Relaxed structures: TiNiSi

Biaxial strain was applied to TiNiSi in the (100) plane. Positive strain is tensile. The atoms and the rest of the lattice relaxed, so that the only stress is the imposed one.

TiNiSi (Pnma), -1.5% biaxial strain in the (100) plane, relaxed in PBE (VASP):
{"group": "Pnma", "cell": {"a": 6.231, "b": 3.609, "c": 6.924}, "sites": [["Ni", "4c", 0.1392, 0.25, 0.5604], ["Si", "4c", 0.2339, 0.75, 0.3776], ["Ti", "4c", 0.0219, 0.25, 0.18]]}

TiNiSi (Pnma), +1.5% biaxial strain in the (100) plane, relaxed in PBE (VASP):
{"group": "Pnma", "cell": {"a": 6.09, "b": 3.719, "c": 7.135}, "sites": [["Ni", "4c", 0.1428, 0.25, 0.56], ["Si", "4c", 0.2349, 0.75, 0.3783], ["Ti", "4c", 0.0243, 0.25, 0.1821]]}

TiNiSi (Pnma), +3% biaxial strain in the (100) plane, relaxed in PBE (VASP):
{"group": "Pnma", "cell": {"a": 6.024, "b": 3.774, "c": 7.241}, "sites": [["Ni", "4c", 0.1443, 0.25, 0.5598], ["Si", "4c", 0.2357, 0.75, 0.3785], ["Ti", "4c", 0.0259, 0.25, 0.1831]]}

TiNiSi (Pnma), +3% biaxial strain in the (100) plane, other dimensions held, relaxed in PBE (VASP):
{"group": "Pnma", "cell": {"a": 6.159, "b": 3.774, "c": 7.241}, "sites": [["Ni", "4c", 0.1425, 0.25, 0.5599], ["Si", "4c", 0.2347, 0.75, 0.3787], ["Ti", "4c", 0.0243, 0.25, 0.1825]]}
